Relaxed structures: Mn2GeI6

One point defect at a time was put into Mn2GeI6: Mn vacancy; Mn-on-I antisite; Cu interstitial. The perfect cell has 27 atoms. Its lattice was held, and the atoms relaxed.

Mn2GeI6 (P-31m), spin-polarized, not the ground state, relaxed in rVV10 (our DFT code):
{"group": "P-31m", "cell": {"a": 7.289, "c": 6.764}, "sites": [["Ge", "1a", 0, 0, 0], ["I", "6k", 0, 0.3449, 0.2503], ["Mn", "2c", "1/3", "2/3", 0]]}

Mn2GeI6 (P-31m), spin-polarized, not the ground state, relaxed in LDA (CP2K):
{"group": "P-31m", "cell": {"a": 7.082, "c": 6.614}, "sites": [["Ge", "1a", 0, 0, 0], ["I", "6k", 0, 0.3449, 0.2485], ["Mn", "2c", "1/3", "2/3", 0]]}

A neutral Mn vacancy in Mn2GeI6 (P-31m), 27-atom cell, spin-polarized, not the ground state, relaxed in r2SCAN+rVV10 (our DFT code):
{"group": "R32", "cell": {"a": 12.485, "c": 20.514}, "sites": [["Ge", "9e", 0, 0.6813, 0.5], ["I", "18f", 0.1054, 0.2208, 0.7531], ["I", "18f", 0.1073, 0.5531, 0.0856], ["I", "18f", 0.1093, 0.221, 0.0852], ["Mn", "6c", 0, 0, 0.1696], ["Mn", "9e", 0, 0.3282, 0.5]]}

A neutral Mn vacancy in Mn2GeI6 (P-31m), 27-atom cell, spin-polarized, not the ground state, relaxed in rVV10 (our DFT code):
{"group": "R32", "cell": {"a": 12.626, "c": 20.291}, "sites": [["Ge", "9e", 0, 0.6822, 0.5], ["I", "18f", 0.0995, 0.2183, 0.7522], ["I", "18f", 0.1014, 0.2232, 0.4174], ["I", "18f", 0.103, 0.2182, 0.0831], ["Mn", "6c", 0, 0, 0.1688], ["Mn", "9e", 0, 0.3265, 0.5]]}

A neutral Mn vacancy in Mn2GeI6 (P-31m), 27-atom cell, spin-polarized, not the ground state, relaxed in LDA (CP2K):
{"group": "R32", "cell": {"a": 12.267, "c": 19.843}, "sites": [["Ge", "9e", 0, 0.6803, 0.5], ["I", "18f", 0.1013, 0.2192, 0.7529], ["I", "18f", 0.1021, 0.2247, 0.4178], ["I", "18f", 0.1035, 0.2184, 0.0837], ["Mn", "6c", 0, 0, 0.168], ["Mn", "9e", 0, 0.3279, 0.5]]}

A neutral Mn-on-I antisite in Mn2GeI6 (P-31m), 27-atom cell, spin-polarized, not the ground state, relaxed in r2SCAN+rVV10 (our DFT code):
27
Lattice="-3.6042 -6.2426 6.8379 7.2084 0 6.8379 -3.6042 6.2426 6.8379" pbc="T T T"
I -2.547 -4.141 5.106
I -2.612 0 5.134
I 4.681 0 5.062
I -2.547 4.141 5.106
I 1.107 -2.137 5.161
I 1.107 2.137 5.161
Mn -0.316 -4.233 6.676
Mn 3.524 -2.027 6.74
Mn 3.524 2.027 6.74
Mn -0.316 4.233 6.676
Ge -0.194 0 6.782
I 2.341 0 8.432
I -1.383 -2.219 8.461
I -1.383 2.219 8.461
I 1.044 -2.087 11.901
I -2.633 0 11.929
I 1.044 2.087 11.901
Ge 0.001 0 13.535
Mn 3.48 -2.193 13.611
Mn 3.48 2.193 13.611
Ge -4.987 0 14.855
I 2.142 -4.094 15.218
I 2.333 0 15.237
I 2.142 4.094 15.218
I -1.454 -2.146 15.364
I -1.454 2.146 15.364
Mn -2.911 0 16.072

A neutral Mn-on-I antisite in Mn2GeI6 (P-31m), 27-atom cell, spin-polarized, not the ground state, relaxed in rVV10 (our DFT code):
27
Lattice="-3.6447 -6.3128 6.7636 7.2894 0 6.7636 -3.6447 6.3128 6.7636" pbc="T T T"
I -2.586 -4.206 5.032
I -2.668 0 5.045
I 4.704 0 4.972
I -2.586 4.206 5.032
I 1.115 -2.194 5.085
I 1.115 2.194 5.085
Mn -0.363 -4.329 6.619
Mn -0.363 4.329 6.619
Mn 3.568 -2.048 6.654
Ge -0.192 0 6.7
Mn 3.568 2.048 6.654
I -1.41 -2.278 8.403
I 2.382 0 8.371
I -1.41 2.278 8.403
I 1.074 -2.133 11.734
I 1.074 2.133 11.734
I -2.679 0 11.771
Ge 0.015 0 13.398
Mn 3.519 -2.225 13.472
Mn 3.519 2.225 13.472
Ge -5.025 0 14.733
I 2.162 -4.149 15.077
I 2.386 0 15.124
I 2.162 4.149 15.077
I -1.449 -2.189 15.234
I -1.449 2.189 15.234
Mn -2.897 0 15.808

A neutral Mn-on-I antisite in Mn2GeI6 (P-31m), 27-atom cell, spin-polarized, not the ground state, relaxed in LDA (CP2K):
27
Lattice="-3.5411 -6.1333 6.6143 7.0821 0 6.6143 -3.5411 6.1333 6.6143" pbc="T T T"
I 4.563 0 4.837
I -2.485 -4.089 4.952
I 1.072 -2.151 5.005
I -2.59 0 4.952
I 1.072 2.151 5.005
I -2.485 4.089 4.952
Mn 3.462 -1.994 6.487
Mn 3.462 1.994 6.487
Ge -0.188 0 6.59
I -1.365 -2.202 8.22
I 2.322 0 8.168
I -1.365 2.202 8.22
I 1.056 -2.076 11.483
I -2.578 0 11.515
I 1.056 2.076 11.483
Mn -3.848 -1.921 13.132
Ge -0.012 0 13.109
Mn -3.848 1.921 13.132
Mn 3.418 -2.146 13.169
Mn 3.418 2.146 13.169
Ge -4.919 0 14.307
I 2.091 -4.022 14.735
I 2.091 4.022 14.735
I 2.325 0 14.776
I -1.412 -2.108 14.872
I -1.412 2.108 14.872
Mn -2.901 0 15.433

A neutral Cu interstitial in Mn2GeI6 (P-31m), 27-atom cell, spin-polarized, not the ground state, relaxed in r2SCAN+rVV10 (our DFT code):
28
Lattice="-3.6042 -6.2426 6.8379 7.2084 0 6.8379 -3.6042 6.2426 6.8379" pbc="T T T"
I 1.135 -2.286 4.971
I 1.135 2.286 4.971
I 4.711 0 5.109
I -2.441 -4.102 5.195
I -2.441 4.102 5.195
I -2.426 0 5.309
Cu 2.065 0 5.79
Mn -0.053 -4.176 6.831
Mn -0.053 4.176 6.831
Mn 3.401 -1.9 6.944
Ge 7.158 0 6.908
Mn 3.401 1.9 6.944
Ge -0.049 0 7.096
I -1.288 -2.158 8.543
I -1.288 2.158 8.543
I 2.459 0 8.918
I -2.527 0 12.003
I 1.15 -2.161 12.078
I 1.15 2.161 12.078
Mn 3.497 -2.091 13.702
Ge -0.036 0 13.678
Mn 3.497 2.091 13.702
I -1.336 -2.178 15.341
I -1.336 2.178 15.341
I 2.285 -4.13 15.367
I -4.82 0 15.365
I 2.391 0 15.396
I 2.285 4.13 15.367

A neutral Cu interstitial in Mn2GeI6 (P-31m), 27-atom cell, spin-polarized, not the ground state, relaxed in rVV10 (our DFT code):
28
Lattice="-3.6447 -6.3128 6.7636 7.2894 0 6.7636 -3.6447 6.3128 6.7636" pbc="T T T"
Ge -0.021 0 0.061
I 1.127 -2.259 4.963
I 4.873 0 4.995
I 1.127 2.259 4.963
I -2.446 -4.125 5.12
I -2.446 4.125 5.12
I -2.573 0 5.158
Cu 2.19 0 5.837
Mn -0.041 -4.23 6.791
Mn 3.536 -2.004 6.813
Mn 3.536 2.004 6.813
Mn -0.041 4.23 6.791
Ge -0.24 0 6.959
I -1.347 -2.183 8.506
I -1.347 2.183 8.506
I 2.46 0 8.706
I -2.586 0 11.838
I 1.169 -2.203 11.871
I 1.169 2.203 11.871
Ge -0.068 0 13.532
Mn 3.494 -2.137 13.559
Mn 3.494 2.137 13.559
I -1.331 -2.207 15.21
I -1.331 2.207 15.21
I 2.306 -4.165 15.251
I -4.809 0 15.269
I 2.417 0 15.255
I 2.306 4.165 15.251
